Relaxed structures from a DFT study of S on O's site in SnO2 (P42/mnm)

They can include metastable forms and reference structures, such as a clean host or a free molecule. Learned potentials proposed many of the starting structures, and made any amorphous part.

A periodic cell (O47SSn24), relaxed in r2SCAN:
72
Lattice="9.5187 0 0 0 9.5187 0 0 0 9.6027" pbc="T T T"
S 1.722 1.058 0.001
O 8.06 3.302 0
O 6.207 6.18 -0.001
O 3.321 8.04 -0.001
O 8.535 0.899 1.62
Sn 7.114 2.388 1.607
O 5.659 3.837 1.608
O 0.926 3.857 1.604
O 3.834 5.702 1.623
O 8.581 5.688 1.604
Sn 2.353 7.14 1.602
Sn 7.087 7.1 1.628
O 0.774 8.453 1.623
O 5.657 8.568 1.596
O 4.003 1.057 1.65
Sn 2.466 2.498 1.674
Sn 4.784 0.009 3.208
O 1.476 1.445 3.193
O 6.254 1.451 3.231
O 8.068 3.32 3.188
Sn 0.001 4.773 3.206
Sn 4.769 4.783 3.218
O 1.483 6.192 3.221
O 6.221 6.202 3.227
O 3.267 8.118 3.18
O 8.023 8.078 3.198
Sn 9.517 9.513 3.197
O 3.3 3.362 3.275
O 3.847 0.937 4.801
O 8.628 0.94 4.8
Sn 2.344 2.341 4.801
Sn 7.171 2.397 4.801
O 0.898 3.811 4.801
O 5.7 3.846 4.8
O 3.869 5.744 4.8
O 8.599 5.7 4.8
Sn 2.391 7.167 4.801
Sn 7.154 7.16 4.8
O 0.906 8.582 4.801
O 5.661 8.569 4.801
O 3.3 3.362 6.326
Sn 4.785 0.009 6.394
O 1.474 1.445 6.407
O 6.25 1.454 6.371
O 8.069 3.32 6.412
Sn 0.001 4.774 6.395
Sn 4.769 4.782 6.383
O 1.482 6.192 6.381
O 6.221 6.202 6.373
O 3.27 8.116 6.419
O 8.023 8.077 6.403
Sn 9.516 9.512 6.404
Sn 2.464 2.497 7.926
O 8.534 0.899 7.981
O 3.996 1.051 7.95
Sn 7.116 2.39 7.994
O 5.662 3.839 7.993
O 0.924 3.855 7.997
O 3.836 5.704 7.977
O 8.58 5.687 7.997
Sn 2.354 7.141 7.999
Sn 7.087 7.099 7.973
O 0.779 8.456 7.977
O 5.657 8.568 8.004
Sn 4.745 0.028 9.601
O 6.258 1.428 9.601
O 3.301 3.401 9.601
Sn 4.752 4.798 9.601
Sn 9.501 4.766 9.602
O 1.462 6.192 9.601
O 7.931 7.987 9.601
Sn 9.281 9.393 9.601

A periodic cell (O47SSn24, charge +2), relaxed in r2SCAN:
72
Lattice="9.5187 0 0 0 9.5187 0 0 0 9.6027" pbc="T T T"
O 3.24 3.262 0.011
Sn 9.513 4.764 0.009
O 1.425 6.256 0.032
Sn 4.81 9.503 0.015
S 1.675 0.548 0.436
O 1.198 8.862 1.55
O 8.502 0.892 1.619
O 3.977 1 1.639
Sn 7.101 2.42 1.61
O 0.936 3.835 1.602
O 5.637 3.825 1.573
O 3.816 5.601 1.618
O 8.565 5.651 1.596
Sn 2.465 7.086 1.6
Sn 7.098 7.072 1.612
O 5.713 8.574 1.612
Sn 2.454 2.474 1.729
O 8.134 8.047 3.14
Sn 9.471 0.079 3.221
O 6.23 1.475 3.22
O 8.067 3.311 3.193
Sn 4.795 4.763 3.224
Sn 9.514 4.773 3.208
O 6.219 6.22 3.22
O 1.407 6.295 3.161
O 3.345 8.056 3.181
Sn 4.804 9.517 3.221
O 1.421 1.503 3.251
O 3.335 3.33 3.289
O 0.943 8.634 4.743
O 3.817 0.899 4.805
O 8.586 0.952 4.824
Sn 2.364 2.351 4.823
Sn 7.127 2.411 4.808
O 0.935 3.841 4.805
O 5.698 3.877 4.811
O 3.827 5.726 4.773
O 8.607 5.701 4.796
Sn 2.38 7.168 4.786
Sn 7.182 7.165 4.782
O 5.715 8.599 4.809
O 3.343 3.353 6.315
Sn 4.766 -0.001 6.401
O 6.153 1.513 6.391
O 8.03 3.372 6.388
Sn 0.008 4.765 6.393
Sn 4.744 4.833 6.372
O 1.452 6.221 6.383
O 6.209 6.221 6.365
O 3.268 8.097 6.42
O 8.053 8.064 6.397
Sn 0.029 9.491 6.355
O 1.495 1.452 6.468
O 8.525 1.041 7.804
Sn 2.522 2.508 7.894
O 3.843 0.954 8.04
Sn 7.073 2.477 7.96
O 0.935 3.779 8.033
O 5.587 3.842 7.999
O 3.751 5.658 7.992
O 8.597 5.657 8.002
Sn 7.105 7.077 7.957
Sn 2.313 7.171 8.002
O 0.742 8.523 7.983
O 5.706 8.601 7.994
Sn 8.991 0.084 9.433
O 6.34 1.377 9.572
O 8.078 3.276 9.593
Sn 4.717 4.786 9.586
O 6.185 6.189 9.583
O 3.401 7.976 9.596
O 8.001 7.95 9.6

A periodic cell (O47SSn24, charge +4), relaxed in r2SCAN:
72
Lattice="9.5187 0 0 0 9.5187 0 0 0 9.6027" pbc="T T T"
Sn 4.746 4.745 0.022
O 6.235 6.126 0.017
O 1.387 6.3 0.01
O 3.309 8.049 0.02
O 7.927 7.962 0.006
Sn 4.814 9.447 0.02
Sn 9.386 4.948 0.093
Sn 9.471 9.097 0.128
O 8.702 0.894 1.494
O 3.796 0.952 1.541
O 0.922 3.853 1.549
Sn 7.152 2.345 1.599
O 5.621 3.736 1.597
O 3.833 5.604 1.617
Sn 2.457 7.09 1.642
O 5.644 8.576 1.635
Sn 2.504 2.529 1.699
O 8.561 5.745 1.706
Sn 7.03 7.1 1.666
O 1.049 8.601 1.675
O 1.477 1.499 3.139
Sn 0.018 0.037 3.209
Sn 4.728 0.026 3.212
O 6.265 1.4 3.191
O 8.09 3.264 3.186
Sn 0.015 4.732 3.217
Sn 4.832 4.741 3.232
O 1.486 6.164 3.205
O 3.323 8.057 3.223
O 8.061 8.123 3.161
O 3.328 3.363 3.285
O 6.224 6.2 3.262
O 3.88 0.962 4.832
O 8.683 0.955 4.838
Sn 7.162 2.348 4.806
Sn 2.359 2.37 4.779
O 0.878 3.805 4.841
O 5.704 3.791 4.838
O 3.871 5.698 4.792
O 8.604 5.734 4.768
Sn 2.393 7.093 4.804
Sn 7.198 7.21 4.795
O 0.942 8.547 4.761
O 5.704 8.58 4.773
O 3.26 3.407 6.329
Sn 9.437 4.814 6.345
Sn 0.116 9.468 6.349
O 1.552 1.405 6.368
O 6.33 1.352 6.439
Sn 4.765 4.815 6.372
O 6.274 6.189 6.359
O 3.266 8.07 6.404
Sn 4.822 9.429 6.367
O 8.054 3.309 6.45
O 1.454 6.163 6.459
O 8.086 8.135 6.478
Sn 2.714 2.294 7.841
O 3.973 0.836 8.001
Sn 7.002 2.458 8.002
O 5.507 3.767 7.988
O 3.849 5.676 8.02
O 8.619 5.712 7.985
Sn 2.427 7.126 8.014
Sn 7.072 7.069 7.979
O 5.663 8.503 8.003
O 0.964 8.677 8.064
O 8.96 1.266 8.159
O 0.727 3.637 8.181
S 0.53 2.202 8.932
O 6.308 1.367 9.578
O 3.208 3.255 9.555
O 7.949 3.423 9.592

A periodic cell (O47SSn24, charge +1, atomic moments summing to 0.7 μB), relaxed in r2SCAN:
72
Lattice="9.5187 0 0 0 9.5187 0 0 0 9.6027" pbc="T T T"
S 1.675 1.087 0.006
O 3.297 3.384 0.001
Sn 4.761 4.785 -0.001
Sn 9.508 4.769 -0.001
O 1.476 6.189 -0.001
O 8.58 0.915 1.589
O 3.939 1.013 1.606
Sn 7.13 2.395 1.604
O 0.929 3.831 1.596
O 5.649 3.823 1.61
O 3.847 5.714 1.613
O 8.594 5.683 1.606
Sn 2.353 7.132 1.609
Sn 7.082 7.074 1.638
O 0.791 8.469 1.61
O 5.644 8.545 1.601
Sn 2.507 2.538 1.713
Sn 0.005 0.001 3.197
O 1.493 1.448 3.179
O 6.243 1.437 3.204
O 8.066 3.309 3.192
Sn 4.784 4.792 3.223
Sn 9.516 4.762 3.21
O 1.481 6.18 3.216
O 6.237 6.196 3.24
O 3.255 8.115 3.181
O 8.029 8.086 3.183
Sn 4.771 9.515 3.206
O 3.323 3.373 3.303
O 3.853 0.938 4.8
O 8.632 0.944 4.8
Sn 2.345 2.333 4.802
Sn 7.155 2.38 4.799
O 0.9 3.797 4.799
O 5.704 3.838 4.802
O 8.611 5.701 4.803
O 3.876 5.753 4.8
Sn 2.381 7.157 4.801
Sn 7.176 7.173 4.8
O 0.906 8.585 4.801
O 5.663 8.565 4.797
O 3.319 3.375 6.301
Sn 0.004 0 6.405
O 1.496 1.444 6.427
O 6.253 1.432 6.393
O 8.067 3.308 6.408
Sn 0.004 4.754 6.393
Sn 4.782 4.794 6.378
O 1.483 6.177 6.386
O 6.237 6.195 6.36
O 3.256 8.115 6.419
O 8.025 8.09 6.418
Sn 4.777 9.513 6.391
Sn 2.517 2.525 7.895
O 8.587 0.92 8.014
O 3.958 1.019 7.983
Sn 7.129 2.394 7.995
O 0.934 3.821 8.011
O 5.647 3.822 7.99
O 3.847 5.714 7.989
O 8.597 5.679 7.994
Sn 2.352 7.132 7.992
Sn 7.085 7.071 7.962
O 0.784 8.463 7.99
O 5.647 8.54 7.997
Sn 4.806 0.002 9.598
O 6.276 1.419 9.601
O 8.057 3.316 9.601
O 6.21 6.164 9.601
O 7.89 7.957 9.601
O 3.219 8.168 9.6
Sn 9.252 9.315 9.602

A periodic cell (O47SSn24, charge +3, atomic moments summing to 0.8 μB), relaxed in r2SCAN:
72
Lattice="9.5187 0 0 0 9.5187 0 0 0 9.6027" pbc="T T T"
O 8.092 3.246 0.003
Sn 0.036 4.745 0.003
O 1.47 6.217 0.018
O 8.063 7.929 0.012
Sn 4.793 9.47 0
S 1.309 0.295 0.233
O 1.121 8.799 1.499
O 3.897 0.945 1.569
O 0.933 3.771 1.594
O 5.603 3.841 1.556
O 3.825 5.631 1.618
O 8.58 5.616 1.587
Sn 7.107 7.038 1.621
Sn 2.45 7.09 1.598
O 5.756 8.604 1.598
Sn 2.461 2.417 1.684
Sn 7.096 2.54 1.683
O 8.472 1.014 1.808
O 8.147 8.033 3.138
Sn 4.802 0.002 3.207
O 1.47 1.434 3.192
O 6.159 1.539 3.213
O 3.337 3.309 3.239
Sn 0.029 4.778 3.211
Sn 4.775 4.771 3.228
O 6.223 6.217 3.232
O 1.419 6.301 3.164
O 3.341 8.069 3.169
Sn 9.487 0.045 3.262
O 8.049 3.379 3.252
O 3.829 0.886 4.8
O 8.592 0.953 4.843
Sn 2.388 2.344 4.787
Sn 7.118 2.399 4.814
O 0.954 3.824 4.793
O 5.691 3.877 4.804
O 3.82 5.722 4.774
O 8.65 5.729 4.799
Sn 2.4 7.181 4.789
Sn 7.207 7.171 4.797
O 0.958 8.637 4.788
O 5.765 8.629 4.798
O 3.358 3.35 6.295
Sn 0.044 0.001 6.4
O 1.52 1.449 6.442
O 6.155 1.533 6.41
O 8.027 3.416 6.356
Sn 0.038 4.769 6.383
Sn 4.759 4.83 6.358
O 1.458 6.242 6.388
O 6.224 6.228 6.371
O 3.335 8.068 6.416
O 8.115 8.053 6.441
Sn 4.794 9.515 6.396
O 8.55 1.102 7.796
Sn 2.538 2.5 7.869
Sn 7.092 2.56 7.921
O 3.858 0.943 8.047
O 0.943 3.761 8.016
O 5.571 3.838 8.018
O 3.777 5.65 7.98
O 8.607 5.626 8.011
Sn 2.367 7.138 7.991
Sn 7.135 7.054 7.971
O 0.903 8.586 8.027
O 5.761 8.616 8.006
Sn 8.415 0.314 9.572
O 6.48 1.291 9.592
O 3.231 3.247 9.601
Sn 4.694 4.803 9.589
O 6.186 6.187 9.586
O 3.368 8.002 9.597

A periodic cell (O47SSn24, charge +6), relaxed in r2SCAN:
72
Lattice="9.5187 0 0 0 9.5187 0 0 0 9.6027" pbc="T T T"
S 0.312 2.819 0
Sn 9.259 5.763 0.002
O 0.863 3.601 1.222
O 8.621 0.906 1.524
O 1.019 8.64 1.542
O 3.835 0.834 1.584
O 5.707 3.792 1.588
O 3.854 5.599 1.591
Sn 2.513 7.155 1.618
O 5.741 8.673 1.597
Sn 7.053 2.27 1.683
Sn 2.677 2.407 1.749
O 8.423 5.583 1.727
Sn 6.992 7.135 1.688
O 1.456 1.522 3.108
O 8.14 3.21 3.149
O 1.43 6.133 3.099
O 8.104 8.059 3.149
Sn 4.815 4.774 3.237
O 3.325 8.011 3.235
Sn 0.047 9.499 3.191
Sn 4.747 9.471 3.246
O 6.183 1.414 3.254
O 3.325 3.374 3.298
Sn 9.453 4.759 3.261
O 6.178 6.255 3.267
O 3.774 0.899 4.798
O 8.668 0.917 4.799
Sn 2.337 2.345 4.796
Sn 7.178 2.344 4.8
O 0.9 3.815 4.799
O 5.776 3.841 4.799
O 3.818 5.656 4.798
O 8.556 5.689 4.8
Sn 2.343 7.045 4.797
Sn 7.187 7.21 4.8
O 0.963 8.568 4.798
O 5.72 8.605 4.799
O 6.185 1.413 6.346
O 3.326 3.374 6.296
Sn 9.455 4.759 6.338
O 6.18 6.253 6.333
O 8.139 3.212 6.449
Sn 4.815 4.775 6.36
O 3.324 8.012 6.36
Sn 0.048 9.5 6.405
Sn 4.748 9.471 6.351
O 1.459 1.519 6.483
O 1.433 6.132 6.498
O 8.105 8.057 6.451
Sn 2.677 2.405 7.844
Sn 7.056 2.272 7.917
O 8.429 5.582 7.877
Sn 6.993 7.134 7.912
O 3.834 0.832 8.013
O 5.708 3.793 8.01
O 3.855 5.599 8.006
Sn 2.514 7.156 7.977
O 5.742 8.672 8
O 8.628 0.91 8.076
O 1.017 8.638 8.056
O 0.862 3.582 8.371
O 6.252 1.484 9.6
O 3.296 3.15 9.598
O 8.364 3.272 9.6
Sn 4.805 4.746 9.6
O 1.599 6.213 9.599
O 6.245 6.209 9.601
O 8.253 7.673 9.601
O 3.422 8.009 9.6
Sn 9.417 9.322 9.601
Sn 4.806 9.496 9.599

A periodic cell (O47SSn24, charge +5, atomic moments summing to 0.7 μB), relaxed in r2SCAN:
72
Lattice="9.5187 0 0 0 9.5187 0 0 0 9.6027" pbc="T T T"
Sn 9.271 5.774 0
O 0.78 3.677 1.208
O 8.625 0.908 1.524
O 3.88 0.825 1.597
O 5.735 3.813 1.593
O 3.888 5.64 1.598
Sn 2.525 7.159 1.622
O 1.02 8.623 1.56
O 5.755 8.66 1.599
Sn 2.605 2.331 1.665
Sn 7.058 2.281 1.678
O 8.437 5.61 1.734
Sn 6.998 7.128 1.69
O 1.443 1.5 3.14
O 1.441 6.128 3.097
O 8.142 3.214 3.158
O 3.304 3.329 3.221
Sn 4.795 4.744 3.228
O 3.332 8.01 3.247
O 8.102 8.052 3.158
Sn 0.042 9.495 3.198
Sn 4.761 9.471 3.247
O 6.201 1.411 3.251
Sn 9.468 4.749 3.256
O 6.174 6.236 3.27
O 3.798 0.899 4.8
O 8.648 0.902 4.798
Sn 7.181 2.342 4.8
Sn 2.365 2.353 4.798
O 0.919 3.82 4.798
O 5.749 3.814 4.799
O 3.796 5.613 4.799
O 8.567 5.678 4.801
Sn 2.345 7.034 4.797
Sn 7.187 7.188 4.8
O 0.953 8.544 4.798
O 5.731 8.599 4.799
O 6.203 1.41 6.348
Sn 9.469 4.748 6.344
O 6.175 6.235 6.33
O 3.332 8.01 6.348
O 8.141 3.214 6.44
O 3.304 3.328 6.376
Sn 4.795 4.744 6.371
O 8.102 8.051 6.441
Sn 0.042 9.495 6.399
Sn 4.763 9.47 6.351
O 1.44 1.501 6.456
O 1.444 6.126 6.498
Sn 2.605 2.329 7.931
Sn 7.058 2.282 7.921
O 8.442 5.612 7.866
Sn 7 7.126 7.91
O 3.884 0.825 8.001
O 5.737 3.815 8.004
O 3.887 5.639 8
Sn 2.525 7.159 7.973
O 1.018 8.62 8.036
O 5.756 8.659 8
O 8.627 0.908 8.075
O 0.782 3.671 8.383
O 6.255 1.48 9.601
S 0.217 2.875 9.598
O 3.351 3.24 9.6
O 8.248 3.355 9.598
Sn 4.809 4.751 9.6
O 1.612 6.228 9.599
O 6.26 6.208 9.601
O 8.272 7.692 9.602
O 3.421 8.023 9.599
Sn 9.465 9.346 9.6
Sn 4.822 9.491 9.6

A periodic cell (O47SSn24, charge +4), relaxed in r2SCAN:
72
Lattice="9.5187 0 0 0 9.5187 0 0 0 9.6027" pbc="T T T"
O 8.704 1.064 1.343
O 3.766 0.962 1.586
Sn 7.088 2.466 1.601
O 5.623 3.831 1.614
O 0.941 3.86 1.559
O 3.849 5.601 1.581
O 8.653 5.819 1.57
Sn 7.028 7.136 1.619
O 5.619 8.618 1.587
Sn 2.492 2.54 1.716
Sn 2.599 7.133 1.688
O 1.08 8.542 1.767
O 1.424 1.514 3.138
O 8.053 8.175 3.119
Sn 4.79 0.061 3.214
O 6.313 1.446 3.176
O 8.09 3.354 3.16
Sn 0.017 4.825 3.199
Sn 4.815 4.788 3.243
O 1.553 6.184 3.188
O 6.249 6.24 3.235
Sn 0.056 9.515 3.223
O 3.339 3.368 3.29
O 3.413 8.072 3.259
O 3.832 0.981 4.798
O 8.671 0.969 4.797
Sn 2.333 2.394 4.796
Sn 7.211 2.417 4.797
O 0.89 3.846 4.796
O 5.746 3.832 4.796
O 3.898 5.718 4.796
O 8.652 5.804 4.796
Sn 2.417 7.127 4.796
Sn 7.191 7.246 4.796
O 0.974 8.601 4.796
O 5.756 8.687 4.797
O 3.338 3.369 6.302
Sn 4.816 4.787 6.349
O 3.411 8.073 6.333
Sn 4.791 0.061 6.38
O 6.317 1.444 6.419
O 8.089 3.355 6.436
Sn 0.017 4.825 6.394
O 1.551 6.187 6.406
O 6.249 6.24 6.356
Sn 0.057 9.514 6.37
O 1.418 1.518 6.454
O 8.056 8.173 6.473
O 1.085 8.549 7.828
Sn 2.493 2.54 7.874
Sn 2.602 7.132 7.904
O 3.77 0.965 8.007
Sn 7.089 2.464 7.995
O 5.623 3.828 7.978
O 0.941 3.859 8.035
O 3.85 5.601 8.01
O 8.654 5.818 8.023
Sn 7.027 7.135 7.972
O 5.619 8.616 8.006
O 8.701 1.062 8.258
Sn 4.752 0.06 9.597
S 0.078 1.159 9.601
O 6.205 1.511 9.6
O 3.237 3.258 9.596
O 8.011 3.384 9.599
Sn 4.787 4.727 9.597
Sn 9.492 4.776 9.598
O 6.188 6.193 9.597
O 1.362 6.431 9.596
O 3.283 8.097 9.598
O 7.887 8.107 9.597
Sn 0.298 8.209 9.597

A periodic cell (O47SSn24, charge +2), relaxed in r2SCAN:
72
Lattice="9.5187 0 0 0 9.5187 0 0 0 9.6027" pbc="T T T"
O 8.675 1.011 1.572
O 4.097 1.118 1.619
Sn 7.16 2.445 1.605
O 0.937 3.775 1.566
O 5.602 3.813 1.594
O 8.675 5.727 1.589
O 3.852 5.801 1.572
Sn 7.09 7.065 1.617
O 0.694 8.401 1.63
O 5.552 8.481 1.553
Sn 2.525 2.462 1.697
Sn 2.271 7.119 1.679
Sn 4.801 0.006 3.195
Sn 9.497 0.018 3.195
O 1.544 1.396 3.166
O 6.32 1.402 3.186
O 8.036 3.363 3.192
Sn 0.011 4.739 3.204
Sn 4.765 4.806 3.21
O 6.259 6.17 3.216
O 7.957 8.141 3.166
O 3.211 8.171 3.155
O 3.281 3.412 3.272
O 1.506 6.131 3.251
O 3.899 0.968 4.79
O 8.663 1 4.791
Sn 2.367 2.341 4.789
Sn 7.139 2.396 4.788
O 0.876 3.753 4.791
O 5.662 3.826 4.79
O 8.64 5.725 4.79
O 3.899 5.804 4.791
Sn 2.388 7.188 4.791
Sn 7.173 7.162 4.79
O 5.622 8.528 4.791
O 0.863 8.56 4.789
O 3.285 3.412 6.305
O 1.505 6.131 6.332
Sn 4.8 0.006 6.387
Sn 9.5 0.016 6.387
O 1.546 1.396 6.413
O 6.318 1.403 6.392
O 8.036 3.363 6.385
Sn 0.009 4.74 6.378
Sn 4.767 4.806 6.373
O 6.26 6.168 6.363
O 7.96 8.141 6.413
O 3.211 8.17 6.428
Sn 2.527 2.465 7.88
Sn 2.272 7.117 7.906
O 8.678 1.012 8.008
O 4.094 1.117 7.961
Sn 7.162 2.443 7.971
O 0.937 3.776 8.014
O 5.605 3.813 7.987
O 8.675 5.728 7.992
O 3.851 5.8 8.008
Sn 7.091 7.066 7.962
O 0.697 8.401 7.953
O 5.554 8.481 8.026
Sn 4.933 0.116 9.589
S 1.927 0.683 9.595
O 6.424 1.42 9.59
O 3.232 3.356 9.591
O 8.035 3.392 9.59
Sn 0.029 4.764 9.591
Sn 4.732 4.785 9.591
O 6.256 6.111 9.59
O 1.563 6.244 9.593
O 7.821 8.049 9.591
O 2.873 8.808 9.597
Sn 9.233 9.374 9.592

A periodic cell (O47SSn24), relaxed in r2SCAN:
72
Lattice="9.5187 0 0 0 9.5187 0 0 0 9.6027" pbc="T T T"
Sn 4.733 0.023 0.023
S 1.38 1.411 0.021
O 6.205 1.463 0.02
O 8.071 3.291 0.022
O 3.352 3.367 0.019
Sn 0.003 4.752 0.024
Sn 4.765 4.789 0.022
O 1.44 6.226 0.022
O 6.176 6.202 0.025
O 7.931 7.948 0.021
O 3.272 8.09 0.023
Sn 9.301 9.32 0.024
O 8.466 0.83 1.641
Sn 7.119 2.377 1.627
O 5.675 3.848 1.639
O 3.821 5.694 1.64
O 8.557 5.673 1.619
Sn 2.353 7.143 1.627
O 0.809 8.49 1.642
O 5.656 8.581 1.619
O 3.915 1.003 1.653
Sn 2.495 2.512 1.71
O 0.987 3.935 1.654
Sn 7.077 7.097 1.655
Sn 4.768 0.014 3.226
Sn 9.502 0.008 3.214
O 1.451 1.472 3.211
O 6.207 1.479 3.25
O 8.087 3.295 3.206
Sn 4.77 4.792 3.24
Sn 9.511 4.787 3.227
O 1.456 6.229 3.249
O 3.277 8.106 3.207
O 8.041 8.055 3.22
O 3.331 3.346 3.315
O 6.199 6.225 3.255
O 3.815 0.924 4.821
O 8.592 0.928 4.822
Sn 2.324 2.343 4.823
Sn 7.157 2.403 4.824
O 0.907 3.838 4.822
O 5.721 3.876 4.822
O 3.85 5.739 4.822
O 8.569 5.687 4.822
Sn 2.379 7.178 4.824
Sn 7.149 7.171 4.825
O 0.91 8.618 4.823
O 5.67 8.595 4.822
O 3.331 3.346 6.33
Sn 4.768 0.016 6.416
Sn 9.5 0.008 6.431
O 1.45 1.47 6.433
O 6.207 1.48 6.399
O 8.089 3.295 6.439
Sn 4.769 4.792 6.402
Sn 9.511 4.789 6.416
O 1.454 6.232 6.399
O 6.199 6.224 6.392
O 3.279 8.105 6.439
O 8.039 8.056 6.43
Sn 2.491 2.509 7.932
O 8.469 0.831 8.007
O 3.913 1 7.992
Sn 7.12 2.379 8.018
O 0.985 3.937 7.992
O 5.677 3.852 8.007
O 3.824 5.694 8.006
O 8.558 5.671 8.028
Sn 2.356 7.143 8.02
Sn 7.074 7.093 7.994
O 0.811 8.494 8.006
O 5.655 8.581 8.027

A periodic cell (O47SSn24, charge +5, atomic moments summing to 0.7 μB), relaxed in r2SCAN:
72
Lattice="9.5187 0 0 0 9.5187 0 0 0 9.6027" pbc="T T T"
O 8.747 1.092 1.288
O 8.772 5.966 1.439
O 3.816 1.005 1.583
Sn 7.051 2.487 1.599
O 0.901 3.782 1.6
O 5.538 3.786 1.598
O 3.909 5.685 1.613
Sn 6.969 7.165 1.619
O 0.975 8.519 1.58
O 5.563 8.609 1.61
Sn 2.522 2.534 1.738
Sn 2.616 7.196 1.675
O 1.46 1.452 3.124
O 8.07 3.422 3.124
O 8.039 8.181 3.107
Sn 4.793 0.093 3.228
O 6.366 1.432 3.18
Sn 4.82 4.783 3.249
Sn 0.037 4.863 3.196
O 1.565 6.211 3.167
O 6.317 6.184 3.23
Sn 0.088 9.462 3.203
O 3.286 3.422 3.312
O 3.334 8.172 3.263
O 3.871 1.046 4.798
O 8.729 0.974 4.797
Sn 2.301 2.386 4.795
Sn 7.268 2.428 4.797
O 0.851 3.834 4.796
O 5.743 3.804 4.797
O 3.951 5.775 4.796
O 8.687 5.838 4.797
Sn 2.432 7.13 4.798
Sn 7.196 7.251 4.797
O 0.94 8.54 4.797
O 5.724 8.655 4.796
O 3.286 3.421 6.281
Sn 4.819 4.784 6.343
O 3.333 8.173 6.33
Sn 4.795 0.091 6.367
O 6.37 1.43 6.415
Sn 0.037 4.863 6.398
O 1.567 6.207 6.427
O 6.317 6.183 6.362
Sn 0.088 9.462 6.391
O 1.458 1.456 6.468
O 8.071 3.42 6.471
O 8.039 8.182 6.486
Sn 2.523 2.533 7.856
Sn 2.616 7.196 7.917
O 3.818 1.006 8.009
Sn 7.051 2.486 7.997
O 0.901 3.781 7.994
O 5.537 3.785 7.994
O 3.91 5.686 7.979
Sn 6.97 7.164 7.972
O 0.974 8.517 8.013
O 5.562 8.606 7.984
O 8.771 5.962 8.153
O 8.751 1.093 8.303
Sn 4.761 0.071 9.597
S 0.078 1.073 9.599
O 6.249 1.476 9.598
O 3.153 3.315 9.598
O 7.964 3.417 9.599
Sn 0.038 4.634 9.598
Sn 4.735 4.762 9.597
O 1.552 6.234 9.597
O 6.217 6.157 9.597
Sn 0.098 7.629 9.598
O 3.322 8.118 9.598
O 7.775 8.228 9.597

A periodic cell (O95SSn48), relaxed in r2SCAN:
144
Lattice="-9.5187 -9.5187 0 9.5187 -9.5187 0 0 -9.5187 9.6027" pbc="T T T"
O -1.436 -15.755 0
O 3.311 -15.659 0
Sn -4.772 -14.263 0
Sn 0 -14.274 0
Sn 4.764 -14.266 0
O -3.304 -12.831 0
O 1.46 -12.826 0
O 7.923 -11.066 0
O -6.202 -10.986 0
O -1.452 -10.977 0
O 3.303 -10.983 0
Sn 9.269 -9.669 0
Sn -4.766 -9.491 0
Sn -0.003 -9.519 0
Sn 4.752 -9.528 0
S -7.814 -8.439 0
O -3.281 -8.066 0
O 1.453 -8.064 0
O 6.215 -8.077 0
O -1.468 -6.208 0
O 3.303 -6.208 0
Sn -0.015 -4.764 0
O -3.327 -3.328 0
O 1.451 -3.32 0
O -0.999 -18.16 1.623
Sn -2.396 -16.654 1.601
O -3.84 -15.197 1.591
O 0.94 -15.175 1.613
O -0.929 -13.353 1.599
O -5.694 -13.347 1.601
O 3.838 -13.35 1.622
Sn -7.161 -11.9 1.6
Sn -2.386 -11.898 1.592
Sn 2.378 -11.9 1.605
Sn 7.09 -11.943 1.638
O -8.735 -10.576 1.624
O 5.665 -10.46 1.606
O -3.838 -10.448 1.592
O 0.922 -10.448 1.597
O -0.925 -8.591 1.598
O 3.833 -8.593 1.594
Sn -2.384 -7.138 1.607
Sn 2.378 -7.135 1.589
O -3.843 -5.683 1.619
O 0.92 -5.683 1.596
O -0.943 -3.842 1.605
Sn 2.475 -16.538 1.702
O -5.536 -8.483 1.654
O -1.486 -20.495 3.212
Sn 0.001 -19.044 3.203
O -3.319 -17.57 3.204
O 1.474 -17.582 3.221
O -6.219 -15.733 3.188
O -1.447 -15.735 3.189
Sn -4.763 -14.275 3.192
Sn -0.004 -14.267 3.207
Sn 4.773 -14.26 3.226
O -8.05 -12.844 3.211
O -3.304 -12.821 3.192
O 1.456 -12.819 3.21
O 6.209 -12.831 3.238
O -1.457 -10.97 3.187
O 3.3 -10.967 3.204
O -6.24 -10.94 3.182
Sn -4.736 -9.521 3.211
Sn -0.006 -9.521 3.194
Sn 4.755 -9.512 3.2
O -3.267 -8.074 3.223
O 1.448 -8.072 3.174
O -1.453 -6.208 3.203
Sn 0.002 -4.76 3.201
O 3.318 -15.683 3.296
Sn -2.373 -21.408 4.821
O 0.918 -19.965 4.808
O -0.915 -18.111 4.799
O 3.836 -18.11 4.807
Sn -2.368 -16.651 4.793
Sn 2.36 -16.677 4.839
Sn 7.151 -16.651 4.809
O -3.823 -15.194 4.783
O 0.914 -15.212 4.804
O 5.695 -15.193 4.819
O -0.927 -13.351 4.801
O 8.591 -13.351 4.801
O -5.671 -13.329 4.782
O 3.847 -13.329 4.82
Sn -7.136 -11.888 4.795
Sn -2.373 -11.889 4.781
Sn 2.383 -11.888 4.808
O -3.841 -10.451 4.805
O 5.678 -10.451 4.797
O 0.917 -10.446 4.794
O -0.915 -8.593 4.803
O 3.835 -8.592 4.795
Sn 2.361 -7.159 4.763
O 0.914 -5.693 4.798
O -6.201 -15.683 6.306
Sn -0.003 -23.787 6.396
O 1.456 -22.337 6.393
O -1.456 -20.489 6.415
O 3.3 -20.486 6.398
Sn -4.736 -19.04 6.391
Sn -0.006 -19.039 6.409
Sn 4.755 -19.031 6.403
O -3.266 -17.593 6.379
O 1.448 -17.591 6.428
O 6.201 -17.571 6.399
O -1.453 -15.726 6.399
O 3.299 -15.733 6.415
O 8.071 -15.735 6.413
Sn -4.746 -14.261 6.376
Sn 0.002 -14.278 6.401
Sn 4.755 -14.275 6.41
O -3.31 -12.831 6.364
O 1.469 -12.844 6.391
O 6.215 -12.821 6.411
O -1.486 -10.977 6.391
O 3.279 -10.94 6.421
Sn 0 -9.525 6.399
O 1.474 -8.063 6.382
O -5.535 -18.001 7.948
Sn -7.043 -16.539 7.901
O 0.94 -24.694 7.989
O -0.929 -22.872 8.004
O 3.839 -22.868 7.981
Sn -2.386 -21.417 8.011
Sn 2.378 -21.418 7.997
O -3.838 -19.967 8.01
O 0.922 -19.966 8.005
O 5.665 -19.979 7.996
O 8.52 -18.159 7.98
O -0.924 -18.11 8.005
O 3.833 -18.111 8.008
Sn -2.383 -16.657 7.995
Sn 2.378 -16.654 8.013
Sn 7.123 -16.654 8.002
O -3.842 -15.202 7.983
O 0.92 -15.202 8.006
O 5.679 -15.197 8.011
O -0.943 -13.361 7.997
O 3.825 -13.347 8.002
Sn -2.429 -11.944 7.964
Sn 2.358 -11.9 8.002
O 0.785 -10.575 7.978
